Crystal record: Cr5Ge3C (P63/mcm)

The starting structure is a calculated one from the Materials Cloud three-dimensional crystals database, as copied in the data set Massive Atomic Diversity.

PBEsol: plane-wave DFT (our DFT code), gave the structure
MACE-MPA-0: machine-learned potential, relaxed for itself
r2SCAN: meta-GGA DFT (VASP), at the PBEsol geometry
SCAN+rVV10: meta-GGA DFT (VASP), at the PBEsol geometry

Computing times, on virtual CPUs of a shared AMD EPYC server
Method | k-points | One run
PBEsol (our DFT code) | 5×5×6 | 56 s on 2 CPUs
r2SCAN (VASP) | 5×5×6 | not given
SCAN+rVV10 (VASP) | 5×5×6 | not given
HSE06 (our DFT code) | 5×5×6 | 2.8 min on 16 CPUs
HSE12 (our DFT code) | 5×5×6 | 2.4 min on 16 CPUs
MACE-MPA-0 | n/a | under 1 s on 1 CPU
PBEsol+DMFT (w2dynamics) | 8×6×6 | not given
One run is the wall time to compute the 18-atom cell from scratch, at fixed geometry with those k-points, plus any analysis of its bands, orbitals and charges, which differs between methods. DMFT's k-points and times are for primitive cells, which can have fewer atoms, and one run covers its bands and all the iterations of its loop.

The formation energy's elemental references include diamond-cubic C. SCAN+rVV10 is the meta-GGA SCAN with nonlocal correlation for dispersion forces. The density of states is a broadened average over interpolated bands, and can be 20% or more from the value at the Fermi level itself. The spins were started parallel, and another order may lie lower.

Hexagonal, P63/mcm (No. 193), with a = 7.003 Å, c = 4.908 Å
C 2b (0, 0, 0)
Cr 4d (1/3, 2/3, 0), 6g (0, 0.2226, 1/4)
Ge 6g (0, 0.5952, 1/4)

At 0 K, PBEsol finds no imaginary vibration at the zone centre.

Property | Method and value
Formation energy (eV/atom) | PBEsol gives −0.092, MACE-MPA-0 gives −0.056
Bulk modulus (GPa) | PBEsol gives 202, MACE-MPA-0 gives 150
Density of states within 0.4 eV of E_F (states/eV per atom) | PBEsol gives 0.96, r2SCAN gives 0.65, SCAN+rVV10 gives 0.65
Shear modulus (GPa) | PBEsol gives 109, MACE-MPA-0 gives 85

The hybrid HSE12 in our DFT code disagrees on the density of states within 0.4 eV of E_F, giving 0.20 states/eV per atom. The hybrid HSE06 in our DFT code disagrees on the density of states within 0.4 eV of E_F, giving 0.25 states/eV per atom.